Relaxed structures: Ni3Au2

Films of Ni3Au2 with (10-11) faces were cut to different thicknesses. Each has the bulk's composition, and bare surfaces. Indices refer to the conventional cell of the ordered crystal (R-3m). On the cubic axes of the simpler crystal in which Ni and Au aren't told apart, (10-11) is of the type {733}. The in-plane lattice was held at the bulk's, and all atoms relaxed.

The (10-11) surface of Ni3Au2 (R-3m), 4.7 Å film, spin-polarized, relaxed in PBEsol:
10
Lattice="10.5443 -0.0012 0 -0.3504 2.6971 0 0 0 17.2341" pbc="T T F"
Au 2.231 0.29 6.695
Ni 5.814 2.127 7.289
Ni 0.104 1.385 7.63
Au 8.311 2.451 7.814
Ni 4.285 0.557 8.13
Ni 6.609 0.859 9.104
Au 2.233 1.661 9.42
Ni 0.246 0.032 9.604
Ni 4.73 1.986 9.945
Au 8.663 1.126 10.54

The (10-11) surface of Ni3Au2 (R-3m), 7.0 Å film, spin-polarized, relaxed in PBEsol:
15
Lattice="10.5443 -0.0012 0 -0.3504 2.6971 0 0 0 19.5817" pbc="T T F"
Au 2.194 0.285 6.584
Ni 5.871 2.134 7.401
Ni 0.058 1.379 7.688
Au 8.293 2.449 7.955
Ni 4.342 0.564 8.147
Au 2.212 1.659 9.088
Ni 6.427 0.835 9.31
Ni 0.35 0.045 9.791
Ni 4.468 1.952 10.271
Au 8.682 1.128 10.494
Ni 6.552 2.223 11.435
Au 2.601 0.338 11.627
Ni 0.292 1.409 11.894
Ni 5.023 0.653 12.181
Au 8.7 2.502 12.998

The (10-11) surface of Ni3Au2 (R-3m), 9.4 Å film, spin-polarized, relaxed in PBEsol:
20
Lattice="10.5443 -0.0012 0 -0.3504 2.6971 0 0 0 21.9293" pbc="T T F"
Au 2.132 0.277 6.506
Ni 5.902 2.138 7.487
Ni 0.021 1.374 7.684
Au 8.291 2.449 8.047
Ni 4.369 0.568 8.186
Au 2.194 1.656 8.951
Ni 6.393 0.831 9.436
Ni 0.346 0.045 9.846
Ni 4.443 1.949 10.342
Au 8.671 1.127 10.561
Au 2.574 0.334 11.369
Ni 6.451 2.21 11.587
Ni 0.354 1.417 12.084
Ni 4.851 0.63 12.493
Au 8.7 2.502 12.979
Ni 6.875 0.893 13.744
Au 2.603 1.709 13.882
Ni 0.679 0.088 14.246
Ni 4.992 2.02 14.442
Au 9.112 1.184 15.423
